Relaxed structures: Pb6S2Se3Te

In Pb6S2Se3Te, one Se atom in 12 (site 1 of 3) was replaced by Br or Sb. All runs used one cell of 48 atoms, in which the atoms and the lattice relaxed.

Pb6S2Se3Te (P3m1), relaxed in r2SCAN (our DFT code):
{"group": "P3m1", "cell": {"a": 4.362, "c": 21.368}, "sites": [["Pb", "1a", 0, 0, 0.5015], ["Pb", "1a", 0, 0, 0.9911], ["Pb", "1b", "1/3", "2/3", 0.1794], ["Pb", "1b", "1/3", "2/3", 0.669], ["Pb", "1c", "2/3", "1/3", 0.3341], ["Pb", "1c", "2/3", "1/3", 0.8241], ["S", "1a", 0, 0, 0.2567], ["S", "1a", 0, 0, 0.747], ["Se", "1b", "1/3", "2/3", 0.418], ["Se", "1b", "1/3", "2/3", 0.9082], ["Se", "1c", "2/3", "1/3", 0.5854], ["Te", "1c", "2/3", "1/3", 0.0855]]}

Pb6S2Se3Te (P3m1), relaxed in PBEsol (our DFT code):
{"group": "P3m1", "cell": {"a": 4.307, "c": 21.111}, "sites": [["Pb", "1a", 0, 0, 0.5016], ["Pb", "1a", 0, 0, 0.991], ["Pb", "1b", "1/3", "2/3", 0.1798], ["Pb", "1b", "1/3", "2/3", 0.6692], ["Pb", "1c", "2/3", "1/3", 0.334], ["Pb", "1c", "2/3", "1/3", 0.8239], ["S", "1a", 0, 0, 0.2566], ["S", "1a", 0, 0, 0.747], ["Se", "1b", "1/3", "2/3", 0.4178], ["Se", "1b", "1/3", "2/3", 0.9081], ["Se", "1c", "2/3", "1/3", 0.5855], ["Te", "1c", "2/3", "1/3", 0.0855]]}

Pb6S2Se3Te (P3m1), relaxed in AM05 (VASP):
{"group": "P3m1", "cell": {"a": 4.314, "c": 21.155}, "sites": [["Pb", "1a", 0, 0, 0.3309], ["Pb", "1a", 0, 0, 0.8203], ["Pb", "1b", "1/3", "2/3", 0.1761], ["Pb", "1b", "1/3", "2/3", 0.666], ["Pb", "1c", "2/3", "1/3", 0.0091], ["Pb", "1c", "2/3", "1/3", 0.4985], ["S", "1c", "2/3", "1/3", 0.253], ["S", "1c", "2/3", "1/3", 0.7433], ["Se", "1a", 0, 0, 0.0919], ["Se", "1a", 0, 0, 0.5821], ["Se", "1b", "1/3", "2/3", 0.4145], ["Te", "1b", "1/3", "2/3", 0.9144]]}

Pb6S2Se3Te (P3m1), relaxed in SCAN (VASP):
{"group": "P3m1", "cell": {"a": 4.34, "c": 21.276}, "sites": [["Pb", "1a", 0, 0, 0.5012], ["Pb", "1a", 0, 0, 0.9909], ["Pb", "1b", "1/3", "2/3", 0.1793], ["Pb", "1b", "1/3", "2/3", 0.6687], ["Pb", "1c", "2/3", "1/3", 0.3337], ["Pb", "1c", "2/3", "1/3", 0.8238], ["S", "1a", 0, 0, 0.257], ["S", "1a", 0, 0, 0.7473], ["Se", "1b", "1/3", "2/3", 0.4181], ["Se", "1b", "1/3", "2/3", 0.9085], ["Se", "1c", "2/3", "1/3", 0.5857], ["Te", "1c", "2/3", "1/3", 0.0858]]}

Br substituting for Se (site 1 of 3) in Pb6S2Se3Te (P3m1), 1 in 12, relaxed in r2SCAN (our DFT code):
{"group": "P3m1", "cell": {"a": 8.746, "c": 21.394}, "sites": [["Br", "1a", 0, 0, 0.4179], ["Pb", "1a", 0, 0, 0.1803], ["Pb", "1a", 0, 0, 0.6692], ["Pb", "1b", "1/3", "2/3", 0.5012], ["Pb", "1b", "1/3", "2/3", 0.9914], ["Pb", "1c", "2/3", "1/3", 0.3342], ["Pb", "1c", "2/3", "1/3", 0.8241], ["Pb", "3d", 0.0064, 0.5032, 0.6717], ["Pb", "3d", 0.1656, 0.3312, 0.8248], ["Pb", "3d", 0.1736, 0.3472, 0.3302], ["Pb", "3d", 0.3319, 0.1659, 0.9897], ["Pb", "3d", 0.3463, 0.1732, 0.506], ["Pb", "3d", 0.5031, 0.0063, 0.1767], ["S", "1b", "1/3", "2/3", 0.2581], ["S", "1b", "1/3", "2/3", 0.7463], ["S", "3d", 0.3333, 0.1666, 0.7471], ["S", "3d", 0.3335, 0.1667, 0.2564], ["Se", "1a", 0, 0, 0.9077], ["Se", "1c", "2/3", "1/3", 0.5855], ["Se", "3d", 0, 0.5, 0.418], ["Se", "3d", 0.1667, 0.3334, 0.5858], ["Se", "3d", 0.5, 0.0001, 0.908], ["Te", "1c", "2/3", "1/3", 0.0849], ["Te", "3d", 0.1663, 0.3326, 0.0852]]}

Br substituting for Se (site 1 of 3) in Pb6S2Se3Te (P3m1), 1 in 12, relaxed in PBEsol (our DFT code):
{"group": "P3m1", "cell": {"a": 8.632, "c": 21.12}, "sites": [["Br", "1a", 0, 0, 0.4177], ["Pb", "1a", 0, 0, 0.1799], ["Pb", "1a", 0, 0, 0.6697], ["Pb", "1b", "1/3", "2/3", 0.5016], ["Pb", "1b", "1/3", "2/3", 0.9908], ["Pb", "1c", "2/3", "1/3", 0.3339], ["Pb", "1c", "2/3", "1/3", 0.824], ["Pb", "3d", 0.0057, 0.5029, 0.6716], ["Pb", "3d", 0.1658, 0.3317, 0.8246], ["Pb", "3d", 0.1732, 0.3463, 0.3303], ["Pb", "3d", 0.3317, 0.1659, 0.99], ["Pb", "3d", 0.3457, 0.1729, 0.5057], ["Pb", "3d", 0.503, 0.0059, 0.1775], ["S", "1b", "1/3", "2/3", 0.2566], ["S", "1b", "1/3", "2/3", 0.747], ["S", "3d", 0.3334, 0.1667, 0.7469], ["S", "3d", 0.3335, 0.1668, 0.2566], ["Se", "1a", 0, 0, 0.9076], ["Se", "1c", "2/3", "1/3", 0.5866], ["Se", "3d", 0, 0.5, 0.4179], ["Se", "3d", 0.0001, 0.5, 0.9079], ["Se", "3d", 0.1667, 0.3334, 0.5856], ["Te", "1c", "2/3", "1/3", 0.0846], ["Te", "3d", 0.1664, 0.3329, 0.0854]]}

Br substituting for Se (site 1 of 3) in Pb6S2Se3Te (P3m1), 1 in 12, relaxed in AM05 (VASP):
{"group": "P3m1", "cell": {"a": 8.649, "c": 21.177}, "sites": [["Br", "1a", 0, 0, 0.4178], ["Pb", "1a", 0, 0, 0.1802], ["Pb", "1a", 0, 0, 0.6695], ["Pb", "1b", "1/3", "2/3", 0.5014], ["Pb", "1b", "1/3", "2/3", 0.9911], ["Pb", "1c", "2/3", "1/3", 0.3339], ["Pb", "1c", "2/3", "1/3", 0.824], ["Pb", "3d", 0.006, 0.503, 0.6717], ["Pb", "3d", 0.1658, 0.3316, 0.8246], ["Pb", "3d", 0.1734, 0.3467, 0.3302], ["Pb", "3d", 0.3317, 0.1659, 0.9898], ["Pb", "3d", 0.346, 0.173, 0.5059], ["Pb", "3d", 0.5031, 0.0061, 0.1773], ["S", "1b", "1/3", "2/3", 0.2568], ["S", "1b", "1/3", "2/3", 0.7469], ["S", "3d", 0.3335, 0.1667, 0.747], ["S", "3d", 0.3336, 0.1668, 0.2565], ["Se", "1a", 0, 0, 0.9076], ["Se", "1c", "2/3", "1/3", 0.5865], ["Se", "3d", 0.0001, 0.5, 0.4179], ["Se", "3d", 0.0001, 0.5, 0.9079], ["Se", "3d", 0.1667, 0.3334, 0.5857], ["Te", "1c", "2/3", "1/3", 0.0846], ["Te", "3d", 0.1663, 0.3326, 0.0853]]}

Sb substituting for Se (site 1 of 3) in Pb6S2Se3Te (P3m1), 1 in 12, relaxed in r2SCAN (our DFT code):
{"group": "P3m1", "cell": {"a": 8.72, "c": 21.386}, "sites": [["Pb", "1a", 0, 0, 0.1792], ["Pb", "1a", 0, 0, 0.6693], ["Pb", "1b", "1/3", "2/3", 0.502], ["Pb", "1b", "1/3", "2/3", 0.9911], ["Pb", "1c", "2/3", "1/3", 0.3337], ["Pb", "1c", "2/3", "1/3", 0.8245], ["Pb", "3d", 0.0019, 0.5009, 0.1792], ["Pb", "3d", 0.1665, 0.333, 0.3339], ["Pb", "3d", 0.1668, 0.3336, 0.8241], ["Pb", "3d", 0.334, 0.167, 0.9911], ["Pb", "3d", 0.3352, 0.1676, 0.5016], ["Pb", "3d", 0.5005, 0.001, 0.6691], ["S", "1b", "1/3", "2/3", 0.2501], ["S", "1b", "1/3", "2/3", 0.7493], ["S", "3d", 0.3313, 0.1656, 0.7478], ["S", "3d", 0.3347, 0.1673, 0.2557], ["Sb", "1a", 0, 0, 0.4186], ["Se", "1a", 0, 0, 0.9083], ["Se", "1c", "2/3", "1/3", 0.5918], ["Se", "3d", 0, 0.5, 0.4178], ["Se", "3d", 0.1675, 0.3351, 0.5863], ["Se", "3d", 0.5002, 0.0004, 0.9081], ["Te", "1c", "2/3", "1/3", 0.0837], ["Te", "3d", 0.1663, 0.3327, 0.0848]]}

Sb substituting for Se (site 1 of 3) in Pb6S2Se3Te (P3m1), 1 in 12, relaxed in PBEsol (our DFT code):
{"group": "P3m1", "cell": {"a": 8.609, "c": 21.12}, "sites": [["Pb", "1a", 0, 0, 0.1799], ["Pb", "1a", 0, 0, 0.6693], ["Pb", "1b", "1/3", "2/3", 0.5018], ["Pb", "1b", "1/3", "2/3", 0.9911], ["Pb", "1c", "2/3", "1/3", 0.3339], ["Pb", "1c", "2/3", "1/3", 0.8242], ["Pb", "3d", 0.0009, 0.5005, 0.1796], ["Pb", "3d", 0.1668, 0.3336, 0.824], ["Pb", "3d", 0.1673, 0.3347, 0.3336], ["Pb", "3d", 0.3337, 0.1668, 0.9911], ["Pb", "3d", 0.3357, 0.1678, 0.502], ["Pb", "3d", 0.5003, 0.0006, 0.6694], ["S", "1b", "1/3", "2/3", 0.2509], ["S", "1b", "1/3", "2/3", 0.7486], ["S", "3d", 0.3316, 0.1658, 0.7477], ["S", "3d", 0.335, 0.1675, 0.2555], ["Sb", "1a", 0, 0, 0.4181], ["Se", "1a", 0, 0, 0.9081], ["Se", "1c", "2/3", "1/3", 0.591], ["Se", "3d", 0.0003, 0.5001, 0.4175], ["Se", "3d", 0.1674, 0.3348, 0.5863], ["Se", "3d", 0.5001, 0.0003, 0.9079], ["Te", "1c", "2/3", "1/3", 0.0841], ["Te", "3d", 0.1664, 0.3327, 0.0849]]}

Sb substituting for Se (site 1 of 3) in Pb6S2Se3Te (P3m1), 1 in 12, relaxed in AM05 (VASP):
{"group": "P3m1", "cell": {"a": 8.624, "c": 21.174}, "sites": [["Pb", "1a", 0, 0, 0.1799], ["Pb", "1a", 0, 0, 0.6692], ["Pb", "1b", "1/3", "2/3", 0.5018], ["Pb", "1b", "1/3", "2/3", 0.9912], ["Pb", "1c", "2/3", "1/3", 0.3338], ["Pb", "1c", "2/3", "1/3", 0.8242], ["Pb", "3d", 0.0013, 0.5006, 0.1796], ["Pb", "3d", 0.1668, 0.3336, 0.824], ["Pb", "3d", 0.1671, 0.3343, 0.3337], ["Pb", "3d", 0.3339, 0.1669, 0.991], ["Pb", "3d", 0.3359, 0.1679, 0.5021], ["Pb", "3d", 0.5003, 0.0007, 0.6694], ["S", "1b", "1/3", "2/3", 0.2508], ["S", "1b", "1/3", "2/3", 0.7487], ["S", "3d", 0.3317, 0.1659, 0.7477], ["S", "3d", 0.335, 0.1675, 0.2556], ["Sb", "1a", 0, 0, 0.4184], ["Se", "1a", 0, 0, 0.908], ["Se", "1c", "2/3", "1/3", 0.5911], ["Se", "3d", 0.0003, 0.5001, 0.4176], ["Se", "3d", 0.1674, 0.3348, 0.5863], ["Se", "3d", 0.5001, 0.0002, 0.9079], ["Te", "1c", "2/3", "1/3", 0.0839], ["Te", "3d", 0.1663, 0.3326, 0.0849]]}

Sb substituting for Se (site 1 of 3) in Pb6S2Se3Te (P3m1), 1 in 12, relaxed in SCAN (VASP):
{"group": "P3m1", "cell": {"a": 8.679, "c": 21.281}, "sites": [["Pb", "1a", 0, 0, 0.1792], ["Pb", "1a", 0, 0, 0.6699], ["Pb", "1b", "1/3", "2/3", 0.5025], ["Pb", "1b", "1/3", "2/3", 0.9913], ["Pb", "1c", "2/3", "1/3", 0.3338], ["Pb", "1c", "2/3", "1/3", 0.8248], ["Pb", "3d", 0.0018, 0.5009, 0.1796], ["Pb", "3d", 0.1665, 0.3329, 0.3341], ["Pb", "3d", 0.167, 0.3339, 0.8244], ["Pb", "3d", 0.3338, 0.1669, 0.9914], ["Pb", "3d", 0.3344, 0.1672, 0.5018], ["Pb", "3d", 0.5008, 0.0015, 0.6694], ["S", "1b", "1/3", "2/3", 0.2505], ["S", "1b", "1/3", "2/3", 0.7495], ["S", "3d", 0.3322, 0.1661, 0.7475], ["S", "3d", 0.334, 0.167, 0.255], ["Sb", "1a", 0, 0, 0.4184], ["Se", "1a", 0, 0, 0.9082], ["Se", "1c", "2/3", "1/3", 0.5911], ["Se", "3d", 0.1674, 0.3347, 0.5862], ["Se", "3d", 0.5001, 0.0001, 0.4174], ["Se", "3d", 0.5001, 0.0002, 0.9078], ["Te", "1c", "2/3", "1/3", 0.0837], ["Te", "3d", 0.1665, 0.3331, 0.0845]]}
